Relaxed structures: VS2

In VS2, one S atom in 18 was replaced by Cl, Br or Sb. All runs used one cell of 27 atoms, in which the atoms and the lattice relaxed.

Cl substituting for S in VS2 (P-3m1), 1 in 18, spin-polarized, relaxed in rVV10:
{"group": "R3m", "cell": {"a": 9.762, "c": 17.434}, "sites": [["Cl", "3a", 0, 0, 0.9649], ["S", "3a", 0, 0, 0.3067], ["S", "3a", 0, 0, 0.6385], ["S", "9b", 0.2158, 0.1079, 0.1339], ["S", "9b", 0.2189, 0.1094, 0.811], ["S", "9b", 0.2221, 0.1111, 0.4722], ["S", "18c", 0.0015, 0.3369, 0.9737], ["V", "9b", 0.0739, 0.5369, 0.5554], ["V", "9b", 0.1095, 0.219, 0.2226], ["V", "9b", 0.1111, 0.5555, 0.2208]]}

Br substituting for S in VS2 (P-3m1), 1 in 18, spin-polarized, relaxed in rVV10:
{"group": "R3m", "cell": {"a": 9.805, "c": 17.567}, "sites": [["Br", "3a", 0, 0, 0.9731], ["S", "3a", 0, 0, 0.3051], ["S", "3a", 0, 0, 0.6373], ["S", "9b", 0.216, 0.108, 0.1342], ["S", "9b", 0.2181, 0.109, 0.8132], ["S", "9b", 0.2221, 0.4443, 0.1384], ["S", "18c", 0.0013, 0.3388, 0.9725], ["V", "9b", 0.0706, 0.5353, 0.556], ["V", "9b", 0.1092, 0.2184, 0.2217], ["V", "9b", 0.1099, 0.2198, 0.553]]}

Sb substituting for S in VS2 (P-3m1), 1 in 18, spin-polarized, relaxed in rVV10:
{"group": "R3m", "cell": {"a": 9.784, "c": 17.635}, "sites": [["S", "3a", 0, 0, 0.3022], ["S", "3a", 0, 0, 0.6412], ["S", "9b", 0.2139, 0.107, 0.1382], ["S", "9b", 0.2198, 0.1099, 0.8098], ["S", "9b", 0.222, 0.444, 0.1369], ["S", "18c", 0.0025, 0.3339, 0.6379], ["Sb", "3a", 0, 0, 0.9946], ["V", "9b", 0.0883, 0.5441, 0.5496], ["V", "9b", 0.1041, 0.2083, 0.5539], ["V", "9b", 0.1054, 0.5527, 0.8899]]}
